Monoclinic Sn3CdO4 from first principles

This crystal was derived from Sn3GeO4 (Cm; itself made from SnO by substitution) by replacing Ge by Cd.

The geometry is from rev-vdW-DF2 (VASP, 520 eV cutoff) under symmetry constraints. Single-point runs followed with the hybrid PBE0 (VASP) and LDA (GPAW).

Computing times, on virtual CPUs of a shared server
Method | k-points | One run
rev-vdW-DF2 (VASP) | 7×7×1 | not given
LDA (GPAW) | 7×7×1 | 3.8 min on 8 CPUs
PBE0 (VASP) | 4×4×1 | not given
One run is the wall time to compute the 16-atom cell from scratch, at fixed geometry with those k-points, plus any analysis of its bands, orbitals and charges, which differs between methods.

An atom moved by 2.2 Å as the cell relaxed, so its bonds may not be those that it was built with. A machine-learned potential finds that this structure, once disturbed, distorts and gains at least 16 meV per atom.

data_Sn3CdO4
_symmetry_space_group_name_H-M 'C2/m'
_symmetry_Int_Tables_number 12
_cell_length_a 4.898
_cell_length_b 4.633
_cell_length_c 23.32
_cell_angle_alpha 90
_cell_angle_beta 92.54
_cell_angle_gamma 90
loop_
_atom_site_label
_atom_site_fract_x
_atom_site_fract_y
_atom_site_fract_z
O1 0.7063 0 0.206
O2 0.2707 0 0.5324
O3 0.1901 0 0.271
O4 0.7573 0 0.0508
Cd1 0.2656 0 0.0498
Sn1 0.1307 0 0.1783
Sn2 0.2865 0 0.4398
Sn3 0.2406 0 0.7014

Cd has 5 O at 2.32 to 2.49 Å; Sn has 5 O at 2.16 to 2.86 Å.

Property | rev-vdW-DF2 | PBE0 | LDA
Band gap (eV) | 0.60 | 2.29 | 0.54
Formation energy (eV/atom) | −1.248 | n/a | n/a
Volume per atom (Å³) | 16.52 | n/a | n/a
Harmonic-mean electron mass (m_e) | 0.492 | n/a | 0.507
Harmonic-mean hole mass (m_e) | 0.85 | n/a | 1.24

In rev-vdW-DF2 the gap is indirect; the valence edge is mainly O p; the conduction edge is mainly O p and Cd s. In Quantum ESPRESSO, rev-vdW-DF2 gives a harmonic-mean hole mass of 1.34 m_e.